Relaxed structures: La3Ru2Sn7

In La3Ru2Sn7, one Sn atom in 14 (site 2 of 4) was replaced by Al, Ga or As. All runs used one cell of 24 atoms, in which the atoms and the lattice relaxed.

La3Ru2Sn7 (P2/m), relaxed in HSE12s:
{"group": "P2/m", "cell": {"a": 4.681, "b": 4.701, "c": 14.128, "beta": 99.53}, "sites": [["La", "1a", 0, 0, 0], ["La", "2n", 0.3178, 0.5, 0.6332], ["Ru", "2m", 0.1285, 0, 0.253], ["Sn", "1e", 0.5, 0.5, 0], ["Sn", "2m", 0.2181, 0, 0.4366], ["Sn", "2m", 0.4103, 0, 0.8242], ["Sn", "2n", 0.0891, 0.5, 0.1772]]}

Al substituting for Sn (site 2 of 4) in La3Ru2Sn7 (P2/m), 1 in 14, relaxed in r2SCAN:
24
Lattice="-4.6972 4.7216 -0.0019 -4.6972 -4.7216 -0.0019 2.3606 0 13.9037" pbc="T T T"
Sn -2.348 -2.358 -0.001
La -4.695 0 0.008
La -0.001 0 0.004
Sn -2.348 2.358 -0.001
Sn -4.695 -2.37 2.471
Sn -7.049 0 2.455
Sn -2.334 0 2.462
Sn -4.695 2.37 2.471
Ru -4.693 0 3.523
Ru 0.006 0 3.602
La -2.347 -2.36 5.11
La -2.347 2.36 5.11
Al 0.007 0 6.001
Sn -4.691 0 6.108
Sn -7.187 0 7.758
Sn -2.199 0 7.76
La -4.689 -2.279 8.803
La -4.689 2.279 8.803
Ru -7.027 0 10.356
Ru -2.351 0 10.357
Sn 0.008 0 11.442
Sn -2.339 -2.361 11.452
Sn -4.689 0 11.49
Sn -2.339 2.361 11.452

Al substituting for Sn (site 2 of 4) in La3Ru2Sn7 (P2/m), 1 in 14, relaxed in PBEsol:
24
Lattice="-4.6572 4.6617 -0.0025 -4.6572 -4.6617 -0.0025 2.3423 0 13.7609" pbc="T T T"
Sn -2.328 -2.329 0.003
La -4.654 0 0.008
La -0.002 0 0.003
Sn -2.328 2.329 0.003
Sn -4.656 -2.339 2.411
Sn -6.99 0 2.4
Sn -2.317 0 2.412
Sn -4.656 2.339 2.411
Ru -4.655 0 3.495
Ru 0.005 0 3.56
La -2.327 -2.332 5.034
La -2.327 2.332 5.034
Al 0.007 0 5.948
Sn -4.65 0 6.058
Sn -7.123 0 7.671
Sn -2.181 0 7.672
La -4.648 -2.249 8.734
La -4.648 2.249 8.734
Ru -6.959 0 10.245
Ru -2.331 0 10.245
Sn 0.011 0 11.344
Sn -2.316 -2.331 11.366
Sn -4.645 0 11.401
Sn -2.316 2.331 11.366

Al substituting for Sn (site 2 of 4) in La3Ru2Sn7 (P2/m), 1 in 14, relaxed in HSE06:
24
Lattice="-4.6713 4.7081 -0.0016 -4.6713 -4.7081 -0.0016 2.3467 0 13.8466" pbc="T T T"
Sn -2.335 -2.351 0
La -4.67 0 0.008
La -0.001 0 0.003
Sn -2.335 2.351 0
Sn -4.668 -2.362 2.476
Sn -7.006 0 2.451
Sn -2.32 0 2.461
Sn -4.668 2.362 2.476
Ru -4.665 0 3.504
Ru 0.01 0 3.577
La -2.335 -2.354 5.093
La -2.335 2.354 5.093
Al 0.006 0 5.961
Sn -4.666 0 6.078
Sn -7.145 0 7.735
Sn -2.19 0 7.736
La -4.664 -2.273 8.764
La -4.664 2.273 8.764
Ru -6.991 0 10.322
Ru -2.342 0 10.322
Sn -2.329 -2.354 11.391
Sn -4.666 0 11.438
Sn 0.005 0 11.385
Sn -2.329 2.354 11.391

Ga substituting for Sn (site 2 of 4) in La3Ru2Sn7 (P2/m), 1 in 14, relaxed in r2SCAN:
24
Lattice="-4.6944 4.7133 -0.0019 -4.6944 -4.7133 -0.0019 2.3592 0 13.91" pbc="T T T"
Sn -2.347 -2.355 0.005
La -4.692 0 0.008
La -0.001 0 0.004
Sn -2.347 2.355 0.005
Sn -4.692 -2.366 2.466
Sn -7.045 0 2.452
Sn -2.333 0 2.457
Sn -4.692 2.366 2.466
Ru -4.69 0 3.532
Ru 0.006 0 3.602
La -2.345 -2.356 5.118
La -2.345 2.356 5.118
Ga 0.008 0 6.014
Sn -4.689 0 6.116
Sn -7.176 0 7.762
Sn -2.204 0 7.763
La -4.687 -2.281 8.802
La -4.687 2.281 8.802
Ru -7.024 0 10.357
Ru -2.348 0 10.357
Sn 0.008 0 11.447
Sn -2.338 -2.357 11.457
Sn -4.686 0 11.492
Sn -2.338 2.357 11.457

Ga substituting for Sn (site 2 of 4) in La3Ru2Sn7 (P2/m), 1 in 14, relaxed in PBEsol:
24
Lattice="-4.6525 4.6551 -0.0022 -4.6525 -4.6551 -0.0022 2.3392 0 13.7672" pbc="T T T"
Sn -2.326 -2.326 0.005
La -4.65 0 0.008
La -0.002 0 0.003
Sn -2.326 2.326 0.005
Sn -4.651 -2.336 2.408
Sn -6.983 0 2.397
Sn -2.314 0 2.409
Sn -4.651 2.336 2.408
Ru -4.651 0 3.503
Ru 0.005 0 3.565
La -2.325 -2.329 5.043
La -2.325 2.329 5.043
Ga 0.007 0 5.963
Sn -4.646 0 6.066
Sn -7.113 0 7.674
Sn -2.181 0 7.674
La -4.644 -2.25 8.733
La -4.644 2.25 8.733
Ru -6.955 0 10.246
Ru -2.328 0 10.245
Sn 0.01 0 11.35
Sn -2.315 -2.327 11.371
Sn -4.641 0 11.403
Sn -2.315 2.327 11.371

Ga substituting for Sn (site 2 of 4) in La3Ru2Sn7 (P2/m), 1 in 14, relaxed in HSE06:
24
Lattice="-4.6688 4.7013 -0.0019 -4.6688 -4.7013 -0.0019 2.3463 0 13.8567" pbc="T T T"
Sn -2.333 -2.349 0.004
La -4.667 0 0.008
La 0 0 0.004
Sn -2.333 2.349 0.004
Sn -7.003 0 2.446
Sn -4.666 -2.359 2.47
Sn -2.319 0 2.456
Sn -4.666 2.359 2.47
Ru -4.662 0 3.512
Ru 0.01 0 3.573
La -2.334 -2.351 5.1
La -2.334 2.351 5.1
Ga 0.007 0 5.979
Sn -4.663 0 6.086
Sn -7.133 0 7.742
Sn -2.197 0 7.743
La -4.661 -2.275 8.768
La -4.661 2.275 8.768
Ru -6.988 0 10.326
Ru -2.337 0 10.327
Sn -2.327 -2.351 11.4
Sn -4.663 0 11.444
Sn 0.006 0 11.395
Sn -2.327 2.351 11.4

As substituting for Sn (site 2 of 4) in La3Ru2Sn7 (P2/m), 1 in 14, relaxed in r2SCAN:
24
Lattice="-4.7203 4.6862 0.0047 -4.7203 -4.6862 0.0047 2.3527 0 13.8677" pbc="T T T"
Sn -2.361 -2.344 0.008
La -4.723 0 0.014
La 0.002 0 0.005
Sn -2.361 2.344 0.008
Sn -2.342 0 2.449
Sn -4.719 -2.361 2.456
Sn -7.098 0 2.465
Sn -4.719 2.361 2.456
Ru -4.718 0 3.527
Ru -0.001 0 3.653
La -2.361 -2.339 5.119
La -2.361 2.339 5.119
As 0 0 6.048
Sn -4.725 0 6.086
Sn -7.085 0 7.761
Sn -2.366 0 7.761
La -4.724 -2.385 8.739
La -4.724 2.385 8.739
Ru -7.107 0 10.325
Ru -2.355 0 10.325
Sn -2.367 -2.344 11.432
Sn -4.73 0 11.4
Sn -2.367 2.344 11.432
Sn -0.008 0 11.45

As substituting for Sn (site 2 of 4) in La3Ru2Sn7 (P2/m), 1 in 14, relaxed in PBEsol:
24
Lattice="-4.6799 4.6296 0.0035 -4.6799 -4.6296 0.0035 2.336 0 13.7149" pbc="T T T"
Sn -2.34 -2.316 0.006
La -9.358 0 0.012
La -4.682 0 0.013
Sn -2.34 2.316 0.006
Sn -4.68 -2.335 2.402
Sn -7.038 0 2.417
Sn -2.321 0 2.405
Sn -4.68 2.335 2.402
Ru -4.678 0 3.486
Ru -0.001 0 3.624
La -2.341 -2.312 5.042
La -2.341 2.312 5.042
Sn -4.682 0 6.025
As 0 0 6.001
Sn -7.036 0 7.659
Sn -2.329 0 7.658
La -4.681 -2.35 8.661
La -4.681 2.35 8.661
Ru -7.042 0 10.205
Ru -2.329 0 10.203
Sn -2.343 -2.316 11.334
Sn -4.685 0 11.294
Sn -0.004 0 11.343
Sn -2.343 2.316 11.334

As substituting for Sn (site 2 of 4) in La3Ru2Sn7 (P2/m), 1 in 14, relaxed in HSE06:
24
Lattice="-4.6907 4.6748 0.0057 -4.6907 -4.6748 0.0057 2.3349 0 13.802" pbc="T T T"
Sn -2.346 -2.339 0.01
La -4.693 0 0.014
La 0.001 0 0.005
Sn -2.346 2.339 0.01
Sn -2.33 0 2.444
Sn -4.692 -2.355 2.459
Sn -7.056 0 2.461
Sn -4.692 2.355 2.459
Ru -4.691 0 3.505
Ru -0.002 0 3.633
La -2.348 -2.332 5.1
La -2.348 2.332 5.1
Sn -4.698 0 6.049
As -0.003 0 6.02
Sn -7.042 0 7.734
Sn -2.352 0 7.732
La -4.697 -2.379 8.693
La -4.697 2.379 8.693
Ru -7.064 0 10.285
Ru -2.337 0 10.283
Sn -4.701 0 11.337
Sn -2.352 -2.339 11.362
Sn -0.008 0 11.395
Sn -2.352 2.339 11.362

As substituting for Sn (site 2 of 4) in La3Ru2Sn7 (P2/m), 1 in 14, relaxed in HSE12s:
24
Lattice="-4.6812 4.6749 0.0054 -4.6812 -4.6749 0.0054 2.3311 0 13.8041" pbc="T T T"
Sn -2.341 -2.338 0.009
La -9.36 0 0.016
La -4.685 0 0.014
Sn -2.341 2.338 0.009
Sn -4.683 -2.355 2.474
Sn -7.042 0 2.472
Sn -2.324 0 2.455
Sn -4.683 2.355 2.474
Ru -4.681 0 3.505
Ru -0.003 0 3.636
La -2.343 -2.332 5.108
La -2.343 2.332 5.108
Sn -4.688 0 6.045
As -0.004 0 6.018
Sn -7.026 0 7.739
Sn -2.348 0 7.737
La -4.687 -2.381 8.686
La -4.687 2.381 8.686
Ru -7.048 0 10.287
Ru -2.33 0 10.284
Sn -2.347 -2.338 11.349
Sn -4.689 0 11.326
Sn -2.347 2.338 11.349
Sn -0.007 0 11.387
